CaPdPb4 (Cmcm)

CaPdPb4 was derived from CaPdIn4 (Cmcm) by replacing In by Pb.

Method
Structure relaxed by r2SCAN in the program VASP. Relaxed separately: PBEsol (GPAW) and the machine-learned potential PET-OMat-S.

Computing times, on virtual CPUs of a shared Intel Xeon server
Method | k-points | One run
r2SCAN (VASP) | 8×8×5 | not given
r2SCAN (GPAW) | 8×8×5 | 22 min on 8 CPUs
PBEsol (GPAW) | 8×8×5 | 6.4 min on 8 CPUs
PET-OMat-S | n/a | under 1 s on 1 CPU
One run is the wall time to compute the 12-atom cell from scratch, at fixed geometry with those k-points, plus any analysis of its bands, orbitals and charges, which differs between methods.

A machine-learned potential finds that this structure, once disturbed, distorts and gains at least 5 meV per atom. The density of states is a broadened average over interpolated bands, and can be 20% or more from the value at the Fermi level itself.

Structure
The crystal is orthorhombic (Cmcm). Its primitive cell in extended XYZ format, in Å:
12
Lattice="2.3407 -9.3211 0 2.3407 9.3211 0 0 0 7.6512" pbc="T T T"
Ca 2.341 -2.451 5.738
Ca 2.341 2.451 1.913
Pd 2.341 3.99 5.738
Pd 2.341 -3.99 1.913
Pb 0 0 3.826
Pb 0 0 0
Pb 2.341 1.185 5.738
Pb 2.341 -1.185 1.913
Pb 2.341 -5.866 4.089
Pb 2.341 5.866 3.563
Pb 2.341 5.866 0.263
Pb 2.341 -5.866 7.388

Stability
At 0 K, PET-OMat-S finds no imaginary vibration in a supercell of 24 atoms.

Properties
Method | Formation energy (eV/atom) | Volume per atom (Å³) | Bulk modulus (GPa) | Density of states within 0.4 eV of E_F (states/eV per atom)
r2SCAN | −0.332 | 27.82 | n/a | 0.47
PBEsol | −0.307 | 26.92 | n/a | 0.49
PET-OMat-S | −0.282 | 28.62 | 42 | n/a

It has no band gap in r2SCAN.